Relaxed structures: Ni12AlSi3

In Ni12AlSi3, every Al atom was replaced by Mg, In or Sn. Each began in the structure of Ni12AlSi3, and the atoms and the lattice relaxed within its symmetry.

Ni12AlSi3 (P4/mmm), relaxed in BEEF-vdW (VASP):
{"group": "P4/mmm", "cell": {"a": 3.53, "c": 14.138}, "sites": [["Al", "1c", 0.5, 0.5, 0], ["Ni", "1a", 0, 0, 0], ["Ni", "1b", 0, 0, 0.5], ["Ni", "2g", 0, 0, 0.2534], ["Ni", "4i", 0, 0.5, 0.1297], ["Ni", "4i", 0, 0.5, 0.3763], ["Si", "1d", 0.5, 0.5, 0.5], ["Si", "2h", 0.5, 0.5, 0.2506]]}

Ni12MgSi3 (P4/mmm), spin-polarized, relaxed in PBEsol (our DFT code):
{"group": "P4/mmm", "cell": {"a": 3.496, "c": 13.958}, "sites": [["Mg", "1c", 0.5, 0.5, 0], ["Ni", "1a", 0, 0, 0], ["Ni", "1b", 0, 0, 0.5], ["Ni", "2g", 0, 0, 0.2565], ["Ni", "4i", 0, 0.5, 0.135], ["Ni", "4i", 0, 0.5, 0.3775], ["Si", "1d", 0.5, 0.5, 0.5], ["Si", "2h", 0.5, 0.5, 0.2526]]}

Ni12MgSi3 (P4/mmm), spin-polarized, relaxed in BEEF-vdW (VASP):
{"group": "P4/mmm", "cell": {"a": 3.558, "c": 14.185}, "sites": [["Mg", "1c", 0.5, 0.5, 0], ["Ni", "1a", 0, 0, 0], ["Ni", "1b", 0, 0, 0.5], ["Ni", "2g", 0, 0, 0.257], ["Ni", "4i", 0, 0.5, 0.1358], ["Ni", "4i", 0, 0.5, 0.3777], ["Si", "1d", 0.5, 0.5, 0.5], ["Si", "2h", 0.5, 0.5, 0.2534]]}

Ni12MgSi3 (P4/mmm), spin-polarized, relaxed in HSE06 (our DFT code) (doubtful):
{"group": "P4/mmm", "cell": {"a": 3.535, "c": 14.035}, "sites": [["Mg", "1c", 0.5, 0.5, 0], ["Ni", "1a", 0, 0, 0], ["Ni", "1b", 0, 0, 0.5], ["Ni", "2g", 0, 0, 0.2571], ["Ni", "4i", 0, 0.5, 0.1347], ["Ni", "4i", 0, 0.5, 0.3778], ["Si", "1d", 0.5, 0.5, 0.5], ["Si", "2h", 0.5, 0.5, 0.2517]]}

Ni12InSi3 (P4/mmm), relaxed in PBEsol (our DFT code):
{"group": "P4/mmm", "cell": {"a": 3.522, "c": 14.049}, "sites": [["In", "1c", 0.5, 0.5, 0], ["Ni", "1a", 0, 0, 0], ["Ni", "1b", 0, 0, 0.5], ["Ni", "2g", 0, 0, 0.2595], ["Ni", "4i", 0, 0.5, 0.1399], ["Ni", "4i", 0, 0.5, 0.3793], ["Si", "1d", 0.5, 0.5, 0.5], ["Si", "2h", 0.5, 0.5, 0.2563]]}

Ni12InSi3 (P4/mmm), relaxed in BEEF-vdW (VASP):
{"group": "P4/mmm", "cell": {"a": 3.586, "c": 14.28}, "sites": [["In", "1c", 0.5, 0.5, 0], ["Ni", "1a", 0, 0, 0], ["Ni", "1b", 0, 0, 0.5], ["Ni", "2g", 0, 0, 0.2604], ["Ni", "4i", 0, 0.5, 0.1412], ["Ni", "4i", 0, 0.5, 0.3797], ["Si", "1d", 0.5, 0.5, 0.5], ["Si", "2h", 0.5, 0.5, 0.2573]]}

Ni12InSi3 (P4/mmm), relaxed in HSE06 (our DFT code):
{"group": "P4/mmm", "cell": {"a": 3.532, "c": 14.026}, "sites": [["In", "1c", 0.5, 0.5, 0], ["Ni", "1a", 0, 0, 0], ["Ni", "1b", 0, 0, 0.5], ["Ni", "2g", 0, 0, 0.2609], ["Ni", "4i", 0, 0.5, 0.1416], ["Ni", "4i", 0, 0.5, 0.38], ["Si", "1d", 0.5, 0.5, 0.5], ["Si", "2h", 0.5, 0.5, 0.2571]]}

Ni12SnSi3 (P4/mmm), relaxed in PBEsol (our DFT code):
{"group": "P4/mmm", "cell": {"a": 3.526, "c": 14.008}, "sites": [["Ni", "1a", 0, 0, 0], ["Ni", "1b", 0, 0, 0.5], ["Ni", "2g", 0, 0, 0.2582], ["Ni", "4i", 0, 0.5, 0.1385], ["Ni", "4i", 0, 0.5, 0.3789], ["Si", "1d", 0.5, 0.5, 0.5], ["Si", "2h", 0.5, 0.5, 0.2573], ["Sn", "1c", 0.5, 0.5, 0]]}

Ni12SnSi3 (P4/mmm), relaxed in BEEF-vdW (VASP):
{"group": "P4/mmm", "cell": {"a": 3.588, "c": 14.234}, "sites": [["Ni", "1a", 0, 0, 0], ["Ni", "1b", 0, 0, 0.5], ["Ni", "2g", 0, 0, 0.2587], ["Ni", "4i", 0, 0.5, 0.1393], ["Ni", "4i", 0, 0.5, 0.3792], ["Si", "1d", 0.5, 0.5, 0.5], ["Si", "2h", 0.5, 0.5, 0.2578], ["Sn", "1c", 0.5, 0.5, 0]]}

Ni12SnSi3 (P4/mmm), relaxed in HSE06 (our DFT code):
{"group": "P4/mmm", "cell": {"a": 3.529, "c": 14.005}, "sites": [["Ni", "1a", 0, 0, 0], ["Ni", "1b", 0, 0, 0.5], ["Ni", "2g", 0, 0, 0.2585], ["Ni", "4i", 0, 0.5, 0.1389], ["Ni", "4i", 0, 0.5, 0.379], ["Si", "1d", 0.5, 0.5, 0.5], ["Si", "2h", 0.5, 0.5, 0.2575], ["Sn", "1c", 0.5, 0.5, 0]]}
